Orthorhombic PdSe2F from first principles

PdSe2F was built from NiO2F (C2221) by replacing Ni by Pd, then replacing O by Se.

We optimised the atoms and lattice with plane-wave r2SCAN in our DFT code, keeping the symmetry. For comparison we relaxed it with the hybrid HSE06 (our DFT code), PBEsol (our DFT code) and the machine-learned potential SevenNet-0.

Computing times, on virtual CPUs of a shared AMD EPYC server
Method | k-points | One run
r2SCAN (our DFT code) | 8×8×7 | 2.3 min on 1 CPU
PBEsol (our DFT code) | 8×8×7 | 87 s on 1 CPU
r2SCAN (our DFT code, second run) | 8×8×7 | 1.7 min on 1 CPU
MS-PBEl (VASP) | 8×8×7 | not given
HISS (our DFT code) | 7×7×6 | 3.2 min on 8 CPUs
HSE06 (our DFT code) | 7×7×6 | 2.9 min on 8 CPUs
SevenNet-0 | n/a | under 1 s on 1 CPU
PBEsol+DMFT (w2dynamics) | 8×8×6 | not given
One run is the wall time to compute the 8-atom cell from scratch, at fixed geometry with those k-points, plus any analysis of its bands, orbitals and charges, which differs between methods. DMFT's k-points and times are for primitive cells, which can have fewer atoms, and one run covers its bands and all the iterations of its loop.

HSE06 tends to make a metal's bands too wide and its moments too large, so a GGA is often nearer to measurement. The density of states is a broadened average over interpolated bands, and can be 20% or more from the value at the Fermi level itself.

Orthorhombic, C2221 (No. 20), with a = 6.557 Å, b = 7.822 Å, c = 5.947 Å
Se 8c (0.159, 0.359, 0.457)
F 4a (0.871, 0, 0)
Pd 4b (0, 0.176, 3/4)

At 0 K, r2SCAN finds no imaginary vibration at the zone centre, though SevenNet-0 finds it unstable, with imaginary vibration at the zone centre (down to 64i cm⁻¹).

Formation energy (eV/atom): r2SCAN gives −0.650, HSE06 gives −0.548, PBEsol gives −0.580, SevenNet-0 gives −0.563
Volume per atom (Å³): r2SCAN gives 19.06, HSE06 gives 19.02, PBEsol gives 18.45, SevenNet-0 gives 18.86
Bulk modulus (GPa): PBEsol gives 75
Density of states at E_F (states/eV per atom): r2SCAN gives 0.48, HSE06 gives 0.33, PBEsol gives 0.55
Shear modulus (GPa): PBEsol gives 13
Debye temperature from elasticity (K): PBEsol gives 180
Highest phonon at Γ (cm⁻¹): r2SCAN gives 313, HSE06 gives 304, PBEsol gives 311, SevenNet-0 gives 241

It has no band gap in r2SCAN, and the states at the Fermi level are mainly Se p and Pd d. It has none in HISS or HSE06 either. Dynamical mean-field theory (PBEsol+DMFT in w2dynamics; U = 5.2 eV and J = 0.7 eV on Pd d; a static U of 12 eV on F p and 3 eV on Se p) describes the paramagnet at 600 K. Such results depend on U and J, and some true Mott insulators stay metals. The paramagnet is a Fermi liquid. It has a mass enhancement of 1.1 and no large unscreened d moment.